MnCdZn2 (I4/mmm)

MnCdZn2 was derived from MnGaAl2 (I4/mmm) by replacing Ga by Cd, then replacing Al by Zn.

How was it computed?
Structure relaxed by PBEsol in the program VASP.

Computing times, on virtual CPUs of a shared AMD EPYC server
Method | k-points | One run
PBEsol (VASP) | 10×10×5 | not given
MS-B86bl (VASP) | 10×10×5 | not given
r2SCAN (our DFT code) | 10×10×5 | 75 s on 2 CPUs
HSE06 (our DFT code) | 8×8×4 | 35 s on 8 CPUs
HSE12s (our DFT code) | 8×8×4 | 42 s on 8 CPUs
PBEsol+DMFT (w2dynamics) | 16×16×16 | not given
One run is the wall time to compute the 8-atom cell from scratch, at fixed geometry with those k-points, plus any analysis of its bands, orbitals and charges, which differs between methods. DMFT's k-points and times are for primitive cells, which can have fewer atoms, and one run covers its bands and all the iterations of its loop.

The formation energy's elemental references include antiferromagnetic fcc Mn. The anisotropy is the energy with the spins across an axis, as a mean over such directions, less that with them along it. Here that axis is the magnetic structure's main axis of symmetry. It is the spin-orbit part alone, with no dipolar or shape energy, for a perfectly ordered crystal at 0 K, from the magnetic force theorem on a finer k-mesh than the one listed (in the first method, 16×16×9). In tests on 17 metals, PBEsol gave the measured sign for 16, but came within a factor of two for only 10. Bulk MnCdZn2 was computed with one antiparallel order, which can lower its symmetry. At its relaxed geometry under PBEsol, the parallel order ends within 15 meV per magnetic atom, so the true order is left open.

Where are the atoms?
data_MnCdZn2
_symmetry_space_group_name_H-M 'I4/mmm'
_symmetry_Int_Tables_number 139
_cell_length_a 4.12
_cell_length_b 4.12
_cell_length_c 7.183
_cell_angle_alpha 90
_cell_angle_beta 90
_cell_angle_gamma 90
loop_
_atom_site_label
_atom_site_fract_x
_atom_site_fract_y
_atom_site_fract_z
Zn1 0 0.5 0.25
Mn1 0 0 0
Cd1 0 0 0.5

What does the calculation predict?
Method | Formation energy (eV/atom) | Volume per atom (Å³) | Magnetocrystalline anisotropy (positive for an easy axis), in meV/atom | Magnetocrystalline anisotropy per volume (positive for an easy axis), in MJ/m³
PBEsol | 0.157 | 15.24 | −0.018 | −0.19

It has no band gap in PBEsol, and the states at the Fermi level are mainly Mn d. It has none in HSE06 or HSE12s either. r2SCAN in our DFT code disagrees on the formation energy, giving 0.036 eV/atom. The machine-learned potential SevenNet-0 has no result, as it relaxes the crystal to another structure. Dynamical mean-field theory (PBEsol+DMFT in w2dynamics; U = 6 eV and J = 0.76 eV on Mn d) describes the paramagnet at 600 K. Such results depend on U and J. The paramagnet is a bad metal, in which d electrons of Mn scatter too strongly to form quasiparticles, so it has no mass enhancement. It has unscreened d moments of up to 3.1 μB.

What is known of its stability?
At 0 K, PBEsol in our DFT code finds no imaginary vibration at the zone centre. In PBEsol it is unstable against its elements.